Computed properties of LaRhAuGa2 (P4/nmm)

The starting structure is a calculated one from the Open Quantum Materials Database.

r2SCAN: meta-GGA DFT (our DFT code), gave the structure
HSE06: hybrid DFT (our DFT code), relaxed for itself
PBEsol: plane-wave DFT (our DFT code), relaxed for itself
MACE-MPA-0: machine-learned potential, relaxed for itself

Computing times, on virtual CPUs of a shared AMD EPYC server
Method | k-points | One run
r2SCAN (our DFT code) | 7×7×3 | 45 s on 1 CPU
r2SCAN (GPAW) | 7×7×3 | not given
PBEsol (our DFT code) | 7×7×3 | 25 s on 1 CPU
r2SCAN+SOC (our DFT code) | 7×7×3 | 68 s on 2 CPUs
OFR2 (VASP) | 7×7×3 | not given
HSE06 (our DFT code) | 7×7×3 | 66 s on 6 CPUs
MACE-MPA-0 | n/a | under 1 s on 1 CPU
One run is the wall time to compute the 10-atom cell from scratch, at fixed geometry with those k-points, plus any analysis of its bands, orbitals and charges, which differs between methods.

A machine-learned potential finds that this structure, once disturbed, distorts and gains at least 17 meV per atom. HSE06 tends to make a metal's bands too wide and its moments too large, so a GGA is often nearer to measurement. The density of states is a broadened average over interpolated bands, and can be 20% or more from the value at the Fermi level itself.

The crystal is tetragonal (P4/nmm). Its primitive cell in extended XYZ format, in Å:
10
Lattice="4.4432 0 0 0 4.4432 0 0 0 10.1024" pbc="T T T"
Ga 0 0 5.051
Ga 2.222 2.222 5.051
Ga 2.222 0 8.653
Ga 0 2.222 1.45
Rh 2.222 0 6.2
Rh 0 2.222 3.903
La 2.222 0 2.542
La 0 2.222 7.561
Au 0 0 0
Au 2.222 2.222 0

Formation energy (eV/atom): r2SCAN gives −0.787, HSE06 gives −0.835, PBEsol gives −0.726, MACE-MPA-0 gives −0.756
Volume per atom (Å³): r2SCAN gives 19.94, HSE06 gives 20.02, PBEsol gives 19.40, MACE-MPA-0 gives 20.58
Density of states at E_F (states/eV per atom): r2SCAN gives 0.74, HSE06 gives 0.56, PBEsol gives 0.79
Highest phonon at Γ (cm⁻¹): PBEsol gives 230, MACE-MPA-0 gives 220

It has no band gap in r2SCAN. It has none in HSE06 either.

At 0 K, MACE-MPA-0 finds it unstable, with imaginary vibration at the zone centre (down to 28i cm⁻¹).